Relaxed structures: WMo3Se3S3Te2

One point defect at a time was put into WMo3Se3S3Te2: Se vacancy (site 3 of 3); S-on-Se antisite (site 3 of 3); Te vacancy (next to 1 Mo and 2 W). The perfect cell has 24 atoms. Its lattice was held, and the atoms relaxed.

A neutral Se vacancy (site 3 of 3) in WMo3Se3S3Te2 (Pm), 24-atom cell, relaxed in PBE+D3(BJ) (VASP):
23
Lattice="-5.6501 3.2827 -0.0262 5.6501 3.2827 0.0262 -0.0605 -3.2827 -12.9119" pbc="T T T"
Te -1.819 -0.003 -11.644
Te 3.831 0.003 -11.617
S 1.007 -1.641 -11.188
S 1.007 1.641 -11.192
W -0.858 -1.641 -9.698
Mo -3.729 -0.002 -9.723
Mo 1.921 0.002 -9.697
W -0.857 1.641 -9.706
Se -1.838 0.003 -8.054
Se -1.838 3.28 -8.054
Te -4.639 1.641 -7.764
Te 0.999 1.641 -7.73
Se 4.6 1.641 -4.922
S 1.774 -0.012 -4.721
S 1.774 3.295 -4.721
Mo 0.798 1.641 -3.24
Mo -1.986 3.256 -3.249
Mo 3.664 3.309 -3.223
Mo 0.822 4.924 -3.238
S -1.061 1.641 -1.772
S -1.097 4.924 -1.762
Se -3.889 3.307 -1.557
Se 1.762 3.259 -1.531

A neutral S-on-Se antisite (site 3 of 3) in WMo3Se3S3Te2 (Pm), 24-atom cell, relaxed in PBE+D3(BJ) (VASP):
24
Lattice="-5.6501 3.2827 -0.0262 5.6501 3.2827 0.0262 -0.0605 -3.2827 -12.9119" pbc="T T T"
Te -1.825 0 -11.647
Te 3.826 0 -11.62
S 0.997 -1.641 -11.2
S 0.997 1.641 -11.203
W -0.865 -1.641 -9.709
Mo -3.737 -0.002 -9.734
Mo 1.913 0.002 -9.708
W -0.864 1.641 -9.712
Se -1.847 0.002 -8.063
Se -1.847 3.281 -8.063
Te -4.642 1.641 -7.778
Te 0.999 1.641 -7.744
Se 4.589 1.641 -4.93
S -1.054 1.641 -4.795
S 1.786 -0.002 -4.737
S 1.786 3.284 -4.737
Mo -1.987 3.265 -3.253
Mo 0.814 1.641 -3.248
Mo 3.663 3.3 -3.227
Mo 0.83 4.924 -3.248
S -1.058 4.924 -1.764
S -1.051 1.641 -1.73
Se -3.899 3.285 -1.56
Se 1.751 3.281 -1.534

A neutral Te vacancy (next to 1 Mo and 2 W) in WMo3Se3S3Te2 (Pm), 24-atom cell, relaxed in PBE+D3(BJ) (VASP):
23
Lattice="-5.6501 3.2827 -0.0262 5.6501 3.2827 0.0262 -0.0605 -3.2827 -12.9119" pbc="T T T"
Te 3.84 0 -11.634
S 1 -1.632 -11.23
S 1 1.632 -11.23
Mo -3.645 0 -9.768
Mo 1.913 0 -9.752
W -0.896 -1.542 -9.747
W -0.896 1.542 -9.747
Se -1.803 3.283 -8.146
Se -1.847 0 -8.021
Te -4.655 1.618 -7.848
Te 0.995 1.665 -7.822
Se -1.064 1.64 -4.909
Se 4.586 1.643 -4.882
S 1.771 0 -4.69
S 1.777 3.283 -4.685
Mo 0.822 1.641 -3.196
Mo -2.006 3.283 -3.212
Mo 3.648 3.283 -3.174
Mo 0.822 4.925 -3.196
S -1.065 1.65 -1.707
S -1.065 4.915 -1.707
Se -3.898 3.283 -1.504
Se 1.744 3.283 -1.48
